Relaxed structures: ZrAuGa

Films of ZrAuGa were cut with (001) or (010) faces. Each has the bulk's composition, and bare surfaces. Indices refer to the conventional cell of the ordered crystal (Pnma). The in-plane lattice was held at the bulk's, and all atoms relaxed.

ZrAuGa (Pnma), relaxed in r2SCAN+D3(BJ)-ATM:
{"group": "Pnma", "cell": {"a": 6.742, "b": 4.037, "c": 7.877}, "sites": [["Au", "4c", 0.1481, 0.25, 0.4391], ["Ga", "4c", 0.2498, 0.75, 0.6244], ["Zr", "4c", 0.0291, 0.25, 0.819]]}

The (001) surface of ZrAuGa (Pnma), 11.8 Å film, relaxed in r2SCAN:
18
Lattice="6.764 0 0 0 4.0502 0 0 0 23.7021" pbc="T T F"
Zr 0.188 1.013 6.671
Ga 4.861 3.038 6.704
Au 2.256 3.038 7.269
Au 4.459 1.013 8.337
Ga 1.845 1.013 8.929
Zr 6.593 3.038 9.264
Zr 3.216 3.038 10.457
Ga 5.12 1.013 10.847
Au 1.009 1.013 11.374
Au 5.755 3.038 12.329
Ga 1.644 3.038 12.855
Zr 3.548 1.013 13.245
Zr 0.171 1.013 14.438
Ga 4.919 3.038 14.774
Au 2.305 3.038 15.365
Au 4.508 1.013 16.433
Ga 1.903 1.013 16.998
Zr 6.576 3.038 17.031

The (001) surface of ZrAuGa (Pnma), 11.8 Å film, relaxed in PBEsol:
18
Lattice="6.6935 0 0 0 4.0209 0 0 0 23.7021" pbc="T T F"
Zr 0.216 1.005 6.718
Ga 4.828 3.016 6.713
Au 2.257 3.016 7.329
Au 4.402 1.005 8.343
Ga 1.82 1.005 8.962
Zr 6.51 3.016 9.265
Zr 3.171 3.016 10.477
Ga 5.064 1.005 10.835
Au 0.995 1.005 11.389
Au 5.698 3.016 12.313
Ga 1.63 3.016 12.868
Zr 3.523 1.005 13.225
Zr 0.183 1.005 14.437
Ga 4.873 3.016 14.74
Au 2.292 3.016 15.359
Au 4.436 1.005 16.373
Ga 1.866 1.005 16.989
Zr 6.477 3.016 16.985

The (001) surface of ZrAuGa (Pnma), 11.8 Å film, relaxed in r2SCAN+D3(BJ)-ATM:
18
Lattice="6.7416 0 0 0 4.0371 0 0 0 23.7021" pbc="T T F"
Zr 0.199 1.009 6.674
Ga 4.85 3.028 6.703
Au 2.259 3.028 7.281
Au 4.443 1.009 8.342
Ga 1.835 1.009 8.936
Zr 6.568 3.028 9.269
Zr 3.203 3.028 10.462
Ga 5.102 1.009 10.847
Au 1.005 1.009 11.375
Au 5.737 3.028 12.327
Ga 1.64 3.028 12.856
Zr 3.539 1.009 13.24
Zr 0.173 1.009 14.433
Ga 4.906 3.028 14.766
Au 2.299 3.028 15.36
Au 4.482 1.009 16.421
Ga 1.891 1.009 16.999
Zr 6.543 3.028 17.028

The (010) surface of ZrAuGa (Pnma), 8.0 Å film, relaxed in r2SCAN:
24
Lattice="7.8948 0 0 0 6.764 0 0 0 19.028" pbc="T T F"
Ga 4.397 1.52 6.2
Ga 7.445 4.902 6.2
Au 6.972 2.207 6.348
Au 4.87 5.589 6.348
Zr 1.863 0.061 6.475
Zr 2.085 3.443 6.475
Ga 0.78 1.89 8.345
Ga 3.167 5.272 8.345
Zr 6.329 0.046 8.426
Zr 5.513 3.428 8.426
Au 3.34 1.299 8.619
Au 0.607 4.681 8.619
Au 7.287 2.083 10.409
Au 4.555 5.465 10.409
Zr 2.382 3.336 10.602
Zr 1.566 6.718 10.602
Ga 4.728 1.492 10.683
Ga 7.114 4.874 10.683
Zr 5.81 3.321 12.553
Zr 6.032 6.703 12.553
Au 3.024 1.175 12.68
Au 0.923 4.557 12.68
Ga 0.45 1.862 12.828
Ga 3.498 5.244 12.828

The (010) surface of ZrAuGa (Pnma), 8.0 Å film, relaxed in PBEsol:
24
Lattice="7.8543 0 0 0 6.6935 0 0 0 19.028" pbc="T T F"
Ga 4.411 1.433 6.193
Ga 7.371 4.78 6.193
Au 6.993 2.076 6.37
Au 4.789 5.423 6.37
Zr 1.811 0.036 6.498
Zr 2.116 3.382 6.498
Zr 6.286 0.037 8.435
Ga 0.79 1.867 8.385
Zr 5.496 3.383 8.435
Ga 3.137 5.213 8.385
Au 3.334 1.277 8.585
Au 0.593 4.624 8.585
Au 7.262 2.07 10.443
Au 4.52 5.416 10.443
Ga 4.717 1.48 10.643
Zr 2.358 3.31 10.593
Ga 7.064 4.827 10.643
Zr 1.569 6.657 10.593
Zr 5.738 3.311 12.53
Zr 6.044 6.658 12.53
Au 3.066 1.271 12.658
Au 0.862 4.618 12.658
Ga 0.484 1.914 12.835
Ga 3.444 5.26 12.835

The (010) surface of ZrAuGa (Pnma), 8.0 Å film, relaxed in r2SCAN+D3(BJ)-ATM:
24
Lattice="7.8765 0 0 0 6.7416 0 0 0 19.028" pbc="T T F"
Ga 4.394 1.499 6.201
Ga 7.421 4.87 6.201
Au 6.967 2.175 6.354
Au 4.848 5.545 6.354
Zr 1.846 0.056 6.48
Zr 2.092 3.427 6.48
Zr 6.316 0.041 8.429
Ga 0.782 1.885 8.354
Zr 5.499 3.412 8.429
Ga 3.156 5.256 8.354
Au 3.334 1.295 8.615
Au 0.604 4.666 8.615
Au 7.272 2.075 10.413
Au 4.542 5.446 10.413
Zr 2.378 3.33 10.599
Zr 1.56 6.701 10.599
Ga 4.721 1.485 10.674
Ga 7.094 4.856 10.674
Zr 5.784 3.314 12.548
Zr 6.031 6.685 12.548
Au 3.029 1.196 12.674
Au 0.909 4.567 12.674
Ga 0.455 1.872 12.827
Ga 3.483 5.242 12.827
